Relaxed structures: Ag2Co2AlGaO6

In Ag2Co2AlGaO6, the spins of the Co atoms were started parallel, alternating in sign from one plane of Co to the next, or absent. Indices refer to the conventional cell of the ordered crystal (Pmm2). The atoms, the lattice and the sizes of the moments relaxed in each state.

Ag2Co2AlGaO6 (Pmm2), spins ferromagnetic, unstable to distortion according to a learned potential, relaxed in PBE:
{"group": "Pmm2", "cell": {"a": 3.354, "b": 3.845, "c": 10.878}, "sites": [["Ag", "1b", 0, 0.5, 0.1606], ["Ag", "1c", 0.5, 0, 0.6527], ["Al", "1c", 0.5, 0, 0.3493], ["Co", "1b", 0, 0.5, 0.4987], ["Co", "1c", 0.5, 0, 0.0096], ["Ga", "1b", 0, 0.5, 0.8489], ["O", "1a", 0, 0, 0.42], ["O", "1a", 0, 0, 0.8866], ["O", "1b", 0, 0.5, 0.6741], ["O", "1c", 0.5, 0, 0.1835], ["O", "1d", 0.5, 0.5, 0.3779], ["O", "1d", 0.5, 0.5, 0.9382]]}

Ag2Co2AlGaO6 (Pmm2), no spin, relaxed in PBE:
{"group": "Pmm2", "cell": {"a": 3.294, "b": 3.811, "c": 10.936}, "sites": [["Ag", "1b", 0, 0.5, 0.1586], ["Ag", "1c", 0.5, 0, 0.6545], ["Al", "1c", 0.5, 0, 0.347], ["Co", "1b", 0, 0.5, 0.4783], ["Co", "1c", 0.5, 0, 0.9922], ["Ga", "1b", 0, 0.5, 0.845], ["O", "1a", 0, 0, 0.4294], ["O", "1a", 0, 0, 0.9005], ["O", "1b", 0, 0.5, 0.6751], ["O", "1c", 0.5, 0, 0.1858], ["O", "1d", 0.5, 0.5, 0.3868], ["O", "1d", 0.5, 0.5, 0.9467]]}
